Relaxed structures: Cr2CGe

In Cr2CGe, every Cr atom was replaced by V, Nb or W. Each began in the structure of Cr2CGe, and the atoms and the lattice relaxed within its symmetry.

Cr2CGe (P63/mmc), relaxed in r2SCAN (VASP):
{"group": "P6_3/mmc", "cell": {"a": 2.924, "c": 11.912}, "sites": [["C", "2a", 0, 0, 0], ["Cr", "4f", "1/3", "2/3", 0.0859], ["Ge", "2d", "1/3", "2/3", 0.75]]}

Cr2CGe (P63/mmc), relaxed in rSCAN (VASP):
{"group": "P6_3/mmc", "cell": {"a": 2.921, "c": 11.896}, "sites": [["C", "2a", 0, 0, 0], ["Cr", "4f", "1/3", "2/3", 0.0858], ["Ge", "2d", "1/3", "2/3", 0.75]]}

V2CGe (P63/mmc), relaxed in PBEsol (GPAW):
{"group": "P6_3/mmc", "cell": {"a": 2.977, "c": 12.112}, "sites": [["C", "2a", 0, 0, 0], ["Ge", "2d", "1/3", "2/3", 0.75], ["V", "4f", "1/3", "2/3", 0.0884]]}

V2CGe (P63/mmc), relaxed in rSCAN (VASP):
{"group": "P6_3/mmc", "cell": {"a": 3.005, "c": 12.01}, "sites": [["C", "2a", 0, 0, 0], ["Ge", "2d", "1/3", "2/3", 0.75], ["V", "4f", "1/3", "2/3", 0.0886]]}

Nb2CGe (P63/mmc), relaxed in r2SCAN (VASP):
{"group": "P6_3/mmc", "cell": {"a": 3.262, "c": 12.454}, "sites": [["C", "2a", 0, 0, 0], ["Ge", "2d", "1/3", "2/3", 0.75], ["Nb", "4f", "1/3", "2/3", 0.0932]]}

Nb2CGe (P63/mmc), relaxed in PBEsol (GPAW):
{"group": "P6_3/mmc", "cell": {"a": 3.209, "c": 12.572}, "sites": [["C", "2a", 0, 0, 0], ["Ge", "2d", "1/3", "2/3", 0.75], ["Nb", "4f", "1/3", "2/3", 0.0924]]}

Nb2CGe (P63/mmc), relaxed in rSCAN (VASP):
{"group": "P6_3/mmc", "cell": {"a": 3.273, "c": 12.472}, "sites": [["C", "2a", 0, 0, 0], ["Ge", "2d", "1/3", "2/3", 0.75], ["Nb", "4f", "1/3", "2/3", 0.0938]]}

W2CGe (P63/mmc), relaxed in PBEsol (GPAW):
{"group": "P6_3/mmc", "cell": {"a": 3.132, "c": 12.388}, "sites": [["C", "2a", 0, 0, 0], ["Ge", "2d", "1/3", "2/3", 0.75], ["W", "4f", "1/3", "2/3", 0.0901]]}

W2CGe (P63/mmc), relaxed in rSCAN (VASP):
{"group": "P6_3/mmc", "cell": {"a": 3.163, "c": 12.227}, "sites": [["C", "2a", 0, 0, 0], ["Ge", "2d", "1/3", "2/3", 0.75], ["W", "4f", "1/3", "2/3", 0.0901]]}

V2CGe (P63/mmc), held on the lattice of Cr2CGe, relaxed in r2SCAN (VASP):
{"group": "P6_3/mmc", "cell": {"a": 2.924, "c": 11.912}, "sites": [["C", "2a", 0, 0, 0], ["Ge", "2d", "1/3", "2/3", 0.75], ["V", "4f", "1/3", "2/3", 0.0908]]}

V2CGe (P63/mmc), held on the lattice of Cr2CGe, relaxed in PBEsol (GPAW):
{"group": "P6_3/mmc", "cell": {"a": 2.902, "c": 11.898}, "sites": [["C", "2a", 0, 0, 0], ["Ge", "2d", "1/3", "2/3", 0.75], ["V", "4f", "1/3", "2/3", 0.0905]]}

V2CGe (P63/mmc), held on the lattice of Cr2CGe, relaxed in rSCAN (VASP):
{"group": "P6_3/mmc", "cell": {"a": 2.921, "c": 11.896}, "sites": [["C", "2a", 0, 0, 0], ["Ge", "2d", "1/3", "2/3", 0.75], ["V", "4f", "1/3", "2/3", 0.0909]]}
